Relaxed structures: Ba2CuO2Cl

In Ba2CuO2Cl, every Cu atom was replaced by Ag or Au. Each began in the structure of Ba2CuO2Cl, and the atoms and the lattice relaxed within its symmetry.

Ba2CuO2Cl (R-3m), relaxed in PBEsol (VASP):
{"group": "R-3m", "cell": {"a": 4.232, "c": 28.121}, "sites": [["Ba", "6c", 0, 0, 0.2551], ["Cl", "3a", 0, 0, 0], ["Cu", "3b", 0, 0, 0.5], ["O", "6c", 0, 0, 0.4363]]}

Ba2AgO2Cl (R-3m), relaxed in PBEsol (VASP):
{"group": "R-3m", "cell": {"a": 4.21, "c": 29.487}, "sites": [["Ag", "3b", 0, 0, 0.5], ["Ba", "6c", 0, 0, 0.2584], ["Cl", "3a", 0, 0, 0], ["O", "6c", 0, 0, 0.432]]}
